NbTi2Cr2N5 (R3m)

This crystal was derived from HfTi2Cr2N5 (R3m; itself made from TiN by substitution) by replacing Hf by Nb.

Method
We optimised the atoms and lattice with plane-wave PBEsol, keeping the symmetry. For comparison we relaxed it with the machine-learned potential SevenNet-l3i5.

Computing times, on virtual CPUs of a shared Intel Xeon (Granite Rapids) server
Method | k-points | One run
PBEsol | 12×12×12 | 95 s on 8 CPUs
SevenNet-l3i5 | n/a | 1.1 s on 1 CPU
One run is the wall time to compute the 10-atom cell from scratch, at fixed geometry with those k-points, plus any analysis of its bands, orbitals and charges, which differs between methods.

The density of states is a broadened average over interpolated bands, and can be 20% or more from the value at the Fermi level itself. Bulk NbTi2Cr2N5 was computed with parallel spins. At its relaxed geometry under PBEsol, the lower of two antiparallel starts ends within 15 meV per magnetic atom, so the true order is left open.

Structure
The crystal is trigonal (R3m). Its primitive cell in POSCAR format:
NbTi2Cr2N5
1.0
-1.4942 2.588 0
1.4942 2.588 0
-1.4942 -0.8627 -11.9212
N Ti Cr Nb
5 2 2 1
Direct
0.301 0.3981 0.0971
0.9056 0.1889 0.2833
0.498 0.0041 0.5061
0.0977 0.8046 0.707
0.697 0.606 0.909
0.7988 0.4023 0.6035
0.3965 0.207 0.8105
0.0018 0.9965 0.9947
0.6021 0.7958 0.1937
0.2016 0.5968 0.3951

Properties
Property | PBEsol | SevenNet-l3i5
Formation energy (eV/atom) | −1.196 | −1.054
Spin moment per atom (μB) | 0.44 | n/a
Volume per atom (Å³) | 9.22 | 9.54
Bulk modulus (GPa) | n/a | 272
Density of states at E_F (states/eV per atom) | 0.43 | n/a

It has no band gap in PBEsol, and the states at the Fermi level are mainly Cr d and Ti d.

Stability
At 0 K, SevenNet-l3i5 finds no imaginary vibration in a supercell of 40 atoms.